Computed properties of TiWCoCu (Pm)

TiWCoCu was derived from TiWNiCu (Pm; itself made from TiCu by substitution) by replacing Ni by Co.

The geometry is from r2SCAN (our DFT code, 500 eV cutoff) under symmetry constraints. Single-point runs followed with EV93 (VASP). Values from PBEsol (our DFT code) and the machine-learned potential SevenNet-0 follow a separate relaxation.

Computing times, on virtual CPUs of a shared Intel Xeon server
Method | k-points | One run
r2SCAN (our DFT code) | 6×11×6 | 2.3 min on 4 CPUs
r2SCAN (VASP) | 6×11×6 | not given
PBEsol (our DFT code) | 6×11×6 | 2.5 min on 2 CPUs
EV93 (VASP) | 6×11×6 | not given
r2SCAN+rVV10 (our DFT code) | 6×11×6 | 4.2 min on 2 CPUs
SevenNet-0 | n/a | under 1 s on 1 CPU
One run is the wall time to compute the 8-atom cell from scratch, at fixed geometry with those k-points, plus any analysis of its bands, orbitals and charges, which differs between methods.

r2SCAN tends to overstate a metal's moments. EV93 is Engel and Vosko's GGA, whose exchange was fitted to atoms' potentials and not to energies. The density of states is a broadened average over interpolated bands, and can be 20% or more from the value at the Fermi level itself. The spins were started parallel, and another order may lie lower.

Formation energy (eV/atom): r2SCAN gives 0.045, PBEsol gives 0.001, SevenNet-0 gives −0.115
Spin moment per atom (μB): r2SCAN gives 0.18, PBEsol gives 0.03, EV93 gives 0.16
Volume per atom (Å³): r2SCAN gives 13.57, PBEsol gives 13.21, SevenNet-0 gives 13.60
Bulk modulus (GPa): SevenNet-0 gives 226
Density of states at E_F (states/eV per atom): r2SCAN gives 0.52, PBEsol gives 0.77, EV93 gives 0.60

It has no band gap in r2SCAN, and the states at the Fermi level are mainly Ti d, W d and Co d. The hybrid HSE06 in our DFT code has no result, as its electronic state failed the program's own checks.

At 0 K, SevenNet-0 finds no imaginary vibration in a supercell of 16 atoms. In r2SCAN it is unstable against its elements.

The crystal is monoclinic (Pm). Its primitive cell in POSCAR format:
TiWCoCu
1.0
5.6308 0 -0.0266
0 3.1632 0
-0.0274 0 6.0937
Ti Co Cu W
2 2 2 2
Direct
0.656 0 0.7473
0.3402 0.5 0.5036
0.1167 0 0.7563
0.1113 0 0.2456
0.8897 0.5 0.0017
0.8855 0.5 0.496
0.3597 0.5 0.0054
0.641 0 0.2441